Computed properties of As2Te5 (C2/m)

The starting structure is a calculated one from the Open Quantum Materials Database.

Method
r2SCAN+D3(BJ): meta-GGA DFT (VASP), gave the structure
rev-vdW-DF2: plane-wave DFT (VASP), relaxed for itself

Computing times, on virtual CPUs of a shared Intel Xeon server
Method | k-points | One run
r2SCAN+D3(BJ) (VASP) | 9×9×9 | not given
r2SCAN+D3(BJ) (GPAW) | 9×9×9 | 9.4 min on 8 CPUs
rev-vdW-DF2 (VASP) | 9×9×9 | not given
LAK (VASP) | 9×9×9 | not given
HSE06+D3(BJ) (VASP) | 8×8×8 | not given
One run is the wall time to compute the 7-atom cell from scratch, at fixed geometry with those k-points, plus any analysis of its bands, orbitals and charges, which differs between methods. HSE06+D3(BJ) (VASP) takes its exact exchange from every second k-point along each axis.

The density of states is a broadened average over interpolated bands, and can be 20% or more from the value at the Fermi level itself.

Properties
Property | r2SCAN+D3(BJ) | rev-vdW-DF2
Formation energy (eV/atom) | 0.052 | 0.053
Volume per atom (Å³) | 31.53 | 30.69
Density of states at E_F (states/eV per atom) | 0.08 | 0.14

It has no band gap in r2SCAN+D3(BJ), and the states at the Fermi level are mainly Te p. It has none in HSE06+D3(BJ) either.

Stability
In r2SCAN+D3(BJ) it is unstable against its elements.

Structure
The crystal is monoclinic, C2/m (No. 12), with a = 14.017 Å, b = 4.010 Å, c = 9.470 Å, β = 124.0°. Its sites are As 4i (0.3002, 0, 0.154); Te 2a (0, 0, 0), 4i (0.1826, 0, 0.646), 4i (0.5200, 0, 0.250).